Orthorhombic Ni2PbAs from first principles

The starting structure is that of MgNi2P (Pnma), with P replaced by As, and Mg replaced by Pb.

VASP relaxed the atoms and the lattice in PBE, with PBE PAW potentials (Ni_pv, As, Pb_d), a 520 eV cutoff, Gaussian smearing of 0.1 eV and 4×4×4 k-points along the computed cell's own vectors. The spins are collinear and spin–orbit coupling is left out, so no moment has an orbital part. An atom's moment is the part within a sphere round it, so the atoms' moments needn't add up to the cell's.

Computing times, on virtual CPUs of a shared Intel Xeon server
Method | k-points | Work | Runs | Total CPU time
PBE (VASP) | 4×4×4 | 1 cell of 16 atoms, relaxed | 5 | 2.6 h
A total includes any relaxation, mostly from another method's geometry, and further runs for band edges, spin states, other properties or references, whose cells and meshes can differ.

A machine-learned potential finds that the relaxed structure, once disturbed, distorts and gains about 7 meV per atom or more. The atoms moved far, or the cell changed much in shape, as it relaxed. So its bonds may not be those of the starting structure. The PBE formation energy is against the pure elements, each relaxed by the same method, and has no fitted corrections. In a test on known compounds, such values lay typically 0.05 eV per atom from measured enthalpies, and over 0.18 in one case of ten. It doesn't show whether the crystal is stable against other compounds.

The crystal is orthorhombic, Pnma (No. 62), with a = 6.619 Å, b = 6.393 Å, c = 6.277 Å. These and the sites are of the conventional cell, and the computed one has 16 atoms.

Element | Site | Position | Spin moment in PBE (μB)
Ni | 8d | 0.3225, 0.0541, 0.4286 | 0.00
As | 4c | 0.1346, 1/4, 0.1503 | 0.00
Pb | 4c | 0.0022, 3/4, 0.3447 | 0.00

Net spin moment of the 16-atom cell: PBE gives 0.00 μB
Formation energy: PBE gives −0.058 eV/atom
Volume: PBE gives 16.60 Å³ per atom

In PBE the state given has no atom with a moment of 0.1 μB or more, and no gap or one of under 0.1 eV. Its spins started with sizes of 1.5 μB on Ni. The crystal was first relaxed from a start with parallel spins, and two other patterns of signs were then tried at that geometry. Both ended with much the same moments as the first. An order that wasn't tried may lie lower. The relaxation kept the symmetry of the atoms and their starting spins. Any distortions of under 0.02 Å were then averaged out.